Crystal record: Ga4N2PSb (Cm)

The starting structure is that of GaP (R-3m), with 1/2 of the P replaced by N and 1/4 of the P replaced by Sb in one ordered arrangement.

How was it computed?
r2SCAN+rVV10: meta-GGA DFT (VASP), gave the structure
rev-vdW-DF2: plane-wave DFT (VASP), relaxed for itself

Computing times, on virtual CPUs of a shared Intel Xeon server
Method | k-points | One run
r2SCAN+rVV10 (VASP) | 11×11×6 | 2.8 min on 16 CPUs
rev-vdW-DF2 (VASP) | 11×11×6 | 4.4 min on 8 CPUs
MS0 (VASP) | 11×11×6 | 7.4 min on 6 CPUs
One run is the wall time to compute the 8-atom cell from scratch, at fixed geometry with those k-points, plus any analysis of its bands, orbitals and charges, which differs between methods.

The formation energy's elemental references include orthorhombic P. The density of states is a broadened average over interpolated bands, and can be 20% or more from the value at the Fermi level itself.

Where are the atoms?
The crystal is monoclinic (Cm). Its primitive cell in fractional coordinates:
a, b, c = 6.222, 6.222, 6.514 Å; α, β, γ = 98.72°, 98.72°, 33.71°
N 0.0633 0.0633 0.0292
N 0.9354 0.9354 0.9664
P 0.614 0.614 0.5466
Ga 0.6304 0.6304 0.1695
Ga 0.8369 0.8369 0.1875
Ga 0.1538 0.1538 0.7839
Ga 0.3634 0.3634 0.8506
Sb 0.4029 0.4029 0.4663

What does the calculation predict?
Property | r2SCAN+rVV10 | rev-vdW-DF2
Formation energy (eV/atom) | 0.097 | 0.125
Volume per atom (Å³) | 17.27 | 17.77
Density of states at E_F (states/eV per atom) | 0.13 | 0.22

It has no band gap in r2SCAN+rVV10.

What is known of its stability?
In r2SCAN+rVV10 it is unstable against its elements.